Relaxed structures: SrHfO3

In SrHfO3, every Hf atom was replaced by Ti, Zr or Nb. Each began in the structure of SrHfO3, and the atoms and the lattice relaxed within its symmetry.

SrTiO3 (P4/mbm), relaxed in PBEsol (Quantum ESPRESSO):
{"group": "P4/mbm", "cell": {"a": 5.505, "c": 3.893}, "sites": [["O", "2a", 0, 0, 0], ["O", "4h", 0.2477, 0.2523, 0.5], ["Sr", "2d", 0, 0.5, 0], ["Ti", "2b", 0, 0, 0.5]]}

SrNbO3 (P4/mbm), relaxed in PBEsol (Quantum ESPRESSO):
{"group": "P4/mbm", "cell": {"a": 5.652, "c": 4.034}, "sites": [["Nb", "2b", 0, 0, 0.5], ["O", "2a", 0, 0, 0], ["O", "4h", 0.2168, 0.2832, 0.5], ["Sr", "2d", 0, 0.5, 0]]}

SrTiO3 (P4/mbm), held on the lattice of SrHfO3, relaxed in PBEsol (Quantum ESPRESSO):
{"group": "P4/mbm", "cell": {"a": 5.713, "c": 4.135}, "sites": [["O", "2a", 0, 0, 0], ["O", "4h", 0.2499, 0.2501, 0.5], ["Sr", "2d", 0, 0.5, 0], ["Ti", "2b", 0, 0, 0.5]]}
